Crystal record: AgNi2Sn (F-43m)

AgNi2Sn was built from AgCu2Sn (F-43m; itself made from Cu3Sn by substitution) by replacing Cu by Pd, then replacing Pd by Ni.

Method
We optimised the atoms and lattice with plane-wave PBE in VASP, keeping the symmetry. For comparison we relaxed it with the machine-learned potential MACE-MPA-0, SCAN (VASP) and RPBE (GPAW).

Computing times, on virtual CPUs of a shared server
Method | k-points | One run
PBE (VASP) | 11×11×11 | not given
RPBE (GPAW) | 11×11×11 | 2.9 min on 2 CPUs
SCAN (VASP) | 11×11×11 | not given
MACE-MPA-0 | n/a | under 1 s on 1 CPU
One run is the wall time to compute the 4-atom cell from scratch, at fixed geometry with those k-points, plus any analysis of its bands, orbitals and charges, which differs between methods.

A machine-learned potential finds that this structure, once disturbed, distorts and gains at least 92 meV per atom. The density of states is a broadened average over interpolated bands, and can be 20% or more from the value at the Fermi level itself. The properties listed below are for a state with no moment on Ni. The Fermi velocity is from interpolated bands, which at times puts it 10 to 20% too low.

Structure
The crystal is cubic, F-43m (No. 216), with a = 6.232 Å. Its sites are Ni 4b (0, 0, 1/2), 4d (1/4, 1/4, 3/4); Ag 4c (1/4, 1/4, 1/4); Sn 4a (0, 0, 0).

Stability
At 0 K, MACE-MPA-0 finds it unstable against strain. In PBE it is unstable against its elements.

Properties
Property | Method and value
Formation energy (eV/atom) | PBE gives 0.093, MACE-MPA-0 gives 0.097, SCAN gives 0.158, RPBE gives 0.121
Volume per atom (Å³) | PBE gives 15.12, MACE-MPA-0 gives 15.06, SCAN gives 14.40, RPBE gives 15.50
Density of states at E_F (states/eV per atom) | PBE gives 0.63, SCAN gives 0.57, RPBE gives 0.66
Mean Fermi velocity (10⁵ m/s) | PBE gives 5.6, SCAN gives 6.2, RPBE gives 5.5

It has no band gap in PBE, and the states at the Fermi level are mainly Ni d.